Hf2MnCo (I4mm)

Hf2MnCo was built from Ti2MnCo (P4/mmm; itself made from TiFe by substitution) by replacing Ti by Hf, then rearranging the Mn and Co atoms into a pattern of space group I4mm.

PBEsol: plane-wave DFT (VASP), gave the structure
SevenNet-l3i5: machine-learned potential, relaxed for itself
r2SCAN: meta-GGA DFT (VASP), at the PBEsol geometry

Computing times, on virtual CPUs of a shared server
Method | k-points | One run
PBEsol (VASP) | 5×5×5 | 2.7 min on 8 CPUs
r2SCAN (VASP) | 5×5×5 | 8.1 min on 6 CPUs
SevenNet-l3i5 | n/a | under 1 s on 1 CPU
One run is the wall time to compute the 16-atom cell from scratch, at fixed geometry with those k-points, plus any analysis of its bands, orbitals and charges, which differs between methods.

The density of states is a broadened average over interpolated bands, and can be 20% or more from the value at the Fermi level itself. The properties listed below are for a state with no moment on Co or Mn. The formation energy's elemental references include antiferromagnetic fcc Mn. A review of the runs doubts the density of states, as the average over energy may be far from the value at the Fermi level itself, and can even change the other way.

Method | Formation energy (eV/atom) | Volume per atom (Å³) | Bulk modulus (GPa) | Density of states within 0.4 eV of E_F (states/eV per atom)
PBEsol | −0.337 | 14.94 | n/a | 0.72
SevenNet-l3i5 | −0.348 | 15.69 | 169 | n/a
r2SCAN | n/a | n/a | n/a | 0.51

It has no band gap in PBEsol, and the states at the Fermi level are mainly Co d and Mn d.

At 0 K, SevenNet-l3i5 finds no imaginary vibration in a supercell of 64 atoms. In PBEsol another ordering, of space group P4/mmm, lies 12 meV/atom lower.

The crystal is tetragonal (I4mm). Its primitive cell in fractional coordinates:
a, b, c = 6.218, 6.218, 7.587 Å; α, β, γ = 114.19°, 65.81°, 90°
Hf 0.628 0.372 0.7454
Hf 0.628 0.8734 0.7454
Hf 0.1266 0.372 0.7454
Hf 0.1266 0.8734 0.7454
Hf 0.8782 0.1218 0.2485
Hf 0.8782 0.6267 0.2485
Hf 0.3733 0.1218 0.2485
Hf 0.3733 0.6267 0.2485
Mn 0.0009 0.9991 0.4981
Mn 0.0015 0.4985 0.4969
Mn 0.5015 0.9985 0.4969
Mn 0.2518 0.7482 0.9964
Co 0.5019 0.4981 0.4961
Co 0.2517 0.2483 0.9966
Co 0.7517 0.7483 0.9966
Co 0.7515 0.2485 0.9971